Monoclinic NiWO4 from first principles

The starting structure is Materials Project mp-21179.

VASP relaxed the atoms and the lattice in PBE+U, with PBE PAW potentials (O, Ni_pv, W_sv), a 520 eV cutoff, Gaussian smearing of 0.05 eV, U = 6.2 eV on Ni d, U = 6.2 eV on W d and 5×5×2 k-points along the computed cell's own vectors. r2SCAN was run once at that geometry, with no U, from the same starting spins. The spins are collinear and spin–orbit coupling is left out, so no moment has an orbital part. An atom's moment is the part within a sphere round it, so the atoms' moments needn't add up to the cell's. In a test, such moments on V to Ni lay typically 0.2 to 0.4 μB from measured ordered moments. In a test, a search of spin orders like the one below ended with antiparallel spins for three in four known antiferromagnets, and with parallel ones for seven in eight ferromagnets.

Computing times, on virtual CPUs of a shared server
Method | k-points | Work | Runs | Total CPU time
PBE+U (VASP) | 5×5×2 | 1 cell of 24 atoms, relaxed | 7 | 4.1 h
r2SCAN (VASP) | 5×5×2 | 1 cell of 24 atoms, fixed geometry | 1 | 97 min
A total includes any relaxation, mostly from another method's geometry, and further runs for band edges, spin states, other properties or references, whose cells and meshes can differ.

The PBE+U formation energy is against the pure elements, each relaxed by the same method but with no U on Ni or W. It includes the fitted corrections of Wang et al. (2021) that the Materials Project uses: −0.687 eV for each O, −2.541 eV for each Ni and −4.438 eV for each W. In a test on known compounds, such values lay typically 0.05 eV per atom from measured enthalpies, and over 0.18 in one case of ten. It doesn't show whether the crystal is stable against other compounds.

The crystal is monoclinic (P2/c). Its 24-atom cell in JSON:
{"lattice_angstrom": [[-4.6686, 0.0, -0.0359], [-0.034, 0.0, -5.0316], [0.0, -11.4574, 0.0]], "species": ["O", "O", "O", "O", "O", "O", "O", "O", "O", "O", "O", "O", "O", "O", "O", "O", "Ni", "Ni", "Ni", "Ni", "W", "W", "W", "W"], "fractional": [[0.7404, 0.9024, 0.812], [0.2596, 0.5976, 0.812], [0.2596, 0.0976, 0.688], [0.7404, 0.4024, 0.688], [0.781, 0.9301, 0.5549], [0.219, 0.5699, 0.5549], [0.781, 0.4301, 0.9451], [0.219, 0.0699, 0.9451], [0.7404, 0.9024, 0.312], [0.2596, 0.5976, 0.312], [0.2596, 0.0976, 0.188], [0.7404, 0.4024, 0.188], [0.781, 0.9301, 0.0549], [0.219, 0.5699, 0.0549], [0.781, 0.4301, 0.4451], [0.219, 0.0699, 0.4451], [0.5, 0.25, 0.827], [0.5, 0.75, 0.673], [0.5, 0.25, 0.327], [0.5, 0.75, 0.173], [0.0, 0.75, 0.9139], [0.0, 0.25, 0.5861], [0.0, 0.75, 0.4139], [0.0, 0.25, 0.0861]]}

Spin moments in μB, in the same order of atoms:
PBE+U: 0.03 0.03 0.03 0.03 0.01 0.01 0.01 0.01 −0.03 −0.03 −0.03 −0.03 −0.01 −0.01 −0.01 −0.01 1.80 1.80 −1.80 −1.80 0.06 0.06 −0.06 −0.06
r2SCAN: 0.06 0.06 0.06 0.06 0.02 0.02 0.02 0.02 −0.06 −0.06 −0.06 −0.06 −0.02 −0.02 −0.02 −0.02 1.68 1.68 −1.68 −1.68 0.06 0.06 −0.06 −0.06

Property | Method and value
Net spin moment of the 24-atom cell | PBE+U gives 0.00 μB, r2SCAN gives 0.00 μB
Formation energy | PBE+U gives −1.925 eV/atom
Volume | PBE+U gives 11.21 Å³ per atom

In PBE+U the state given has antiparallel spins that cancel, and a gap at the computed k-points. Its spins started with sizes of 3 μB on Ni. The cell was doubled to hold this order. The crystal was first relaxed from a start with parallel spins, and two other patterns of signs were then tried at that geometry. The lower lay 3 meV per atom of Ni below the first state, so it was relaxed in its turn and is the one given. The first had parallel spins, with a net moment of 8.00 μB for this cell. So small a difference leaves the true order open. The relaxation kept the symmetry of the atoms and their starting spins. Any distortions of under 0.02 Å were then averaged out.

The measured magnetic order is antiferromagnetic (quoted by Prosnikov et al., 2017). The measured formation enthalpy is −1.95 eV/atom at 298 K (quoted by Friedrich et al., 2018; one of 2 reports; it is an enthalpy at finite temperature), while PBE+U gives −1.925 eV/atom. The measured ordered moment of Ni is 2.25 μB (Wilkinson et al., 1977; it includes the orbital moment), while PBE+U gives 1.80 μB.